Relaxed structures: BaS

Films of BaS with (110) faces were cut to different thicknesses. Each has the bulk's composition, and bare surfaces. The in-plane lattice was held at the bulk's, and all atoms relaxed.

The (110) surface of BaS (Fm-3m), 6.7 Å film, relaxed in PBEsol (VASP):
6
Lattice="4.4986 0 0 0 6.362 0 0 0 17.4987" pbc="T T F"
S 2.249 0 6.588
Ba 2.249 3.181 6.622
Ba 0 0 8.749
S 0 3.181 8.749
S 2.249 0 10.911
Ba 2.249 3.181 10.877

The (110) surface of BaS (Fm-3m), 11.2 Å film, relaxed in PBEsol (VASP):
10
Lattice="4.4986 0 0 0 6.362 0 0 0 21.9974" pbc="T T F"
S 2.249 0 6.613
Ba 2.249 3.181 6.631
Ba 0 0 8.689
S 0 3.181 8.686
S 2.249 0 10.999
Ba 2.249 3.181 10.999
Ba 0 0 13.308
S 0 3.181 13.311
S 2.249 0 15.385
Ba 2.249 3.181 15.366

The (110) surface of BaS (Fm-3m), 15.7 Å film, relaxed in PBEsol (VASP):
14
Lattice="4.4986 0 0 0 6.362 0 0 0 26.4961" pbc="T T F"
S 2.249 0 6.621
Ba 2.249 3.181 6.628
Ba 0 0 8.682
S 0 3.181 8.668
S 2.249 0 11.026
Ba 2.249 3.181 11.017
Ba 0 0 13.248
S 0 3.181 13.248
S 2.249 0 15.47
Ba 2.249 3.181 15.479
Ba 0 0 17.814
S 0 3.181 17.828
S 2.249 0 19.875
Ba 2.249 3.181 19.868

The (110) surface of BaS (Fm-3m), 20.2 Å film, relaxed in PBEsol (VASP):
18
Lattice="4.4986 0 0 0 6.362 0 0 0 30.9948" pbc="T T F"
S 2.249 0 6.625
Ba 2.249 3.181 6.627
Ba 0 0 8.683
S 0 3.181 8.663
S 2.249 0 11.036
Ba 2.249 3.181 11.018
Ba 0 0 13.241
S 0 3.181 13.231
S 2.249 0 15.497
Ba 2.249 3.181 15.497
Ba 0 0 17.754
S 0 3.181 17.764
S 2.249 0 19.959
Ba 2.249 3.181 19.977
Ba 0 0 22.312
S 0 3.181 22.332
S 2.249 0 24.37
Ba 2.249 3.181 24.368
